Computed properties of WTa3Se5Te3 (P3m1)

WTa3Se5Te3 was built from WMo3Se5Te3 (P3m1; itself made from MoSe2 by substitution) by replacing Mo by Ta.

rVV10: plane-wave DFT, gave the structure

Computing times, on virtual CPUs of a shared Intel Xeon (Granite Rapids) server
Method | k-points | One run
rVV10 | 11×11×1 | 1.7 min on 2 CPUs
r2SCAN | 11×11×1 | 86 s on 1 CPU
One run is the wall time to compute the 12-atom cell from scratch, at fixed geometry with those k-points, plus any analysis of its bands, orbitals and charges, which differs between methods.

The density of states is a broadened average over interpolated bands, and can be 20% or more from the value at the Fermi level itself. The geometry comes from the rVV10 functional, which tends to make lattice constants too large, by up to about 3%.

data_WTa3Se5Te3
_symmetry_space_group_name_H-M 'P3m1'
_symmetry_Int_Tables_number 156
_cell_length_a 3.538
_cell_length_b 3.538
_cell_length_c 27.027
_cell_angle_alpha 90
_cell_angle_beta 90
_cell_angle_gamma 120
loop_
_atom_site_label
_atom_site_fract_x
_atom_site_fract_y
_atom_site_fract_z
Se1 0 0 0.3161
Se2 0 0 0.931
Se3 0.3333 0.6667 0.6904
Se4 0 0 0.8067
Se5 0.3333 0.6667 0.5662
Ta1 0 0 0.1239
Ta2 0.3333 0.6667 0.8688
Ta3 0 0 0.6285
Te1 0 0 0.445
Te2 0.3333 0.6667 0.1953
Te3 0.3333 0.6667 0.0524
W1 0.3333 0.6667 0.3757

Method | Formation energy (eV/atom) | Volume per atom (Å³) | Density of states within 0.4 eV of E_F (states/eV per atom)
rVV10 | −0.454 | 24.42 | 0.59

It has no band gap in rVV10, and the states at the Fermi level are mainly Ta d.